Relaxed structures: AlB2N3

In AlB2N3 at 4 GPa, every Al atom was replaced by Sc, In or Sb. Each began in the structure of AlB2N3, and the atoms and the lattice relaxed at 4 GPa within its symmetry.

ScB2N3 (Cmcm), at 4 GPa, relaxed in rev-vdW-DF2 (VASP):
{"group": "Cmcm", "cell": {"a": 2.692, "b": 15.739, "c": 5.144}, "sites": [["B", "4c", 0, 0.0455, 0.75], ["B", "4c", 0, 0.3124, 0.25], ["N", "4c", 0, 0.0448, 0.25], ["N", "4c", 0, 0.2278, 0.75], ["N", "4c", 0, 0.4068, 0.25], ["Sc", "4c", 0, 0.368, 0.75]]}

InB2N3 (Cmcm), at 4 GPa, relaxed in rev-vdW-DF2 (VASP):
{"group": "Cmcm", "cell": {"a": 2.725, "b": 15.442, "c": 5.953}, "sites": [["B", "4c", 0, 0.066, 0.75], ["B", "4c", 0, 0.2905, 0.25], ["In", "4c", 0, 0.3842, 0.75], ["N", "4c", 0, 0.0227, 0.25], ["N", "4c", 0, 0.2513, 0.75], ["N", "4c", 0, 0.3851, 0.25]]}

SbB2N3 (Cmcm), at 4 GPa, relaxed in rev-vdW-DF2 (VASP):
{"group": "Cmcm", "cell": {"a": 2.686, "b": 17.24, "c": 5.589}, "sites": [["B", "4c", 0, 0.0093, 0.75], ["B", "4c", 0, 0.3659, 0.25], ["N", "4c", 0, 0.0736, 0.25], ["N", "4c", 0, 0.1734, 0.75], ["N", "4c", 0, 0.4511, 0.25], ["Sb", "4c", 0, 0.3398, 0.75]]}
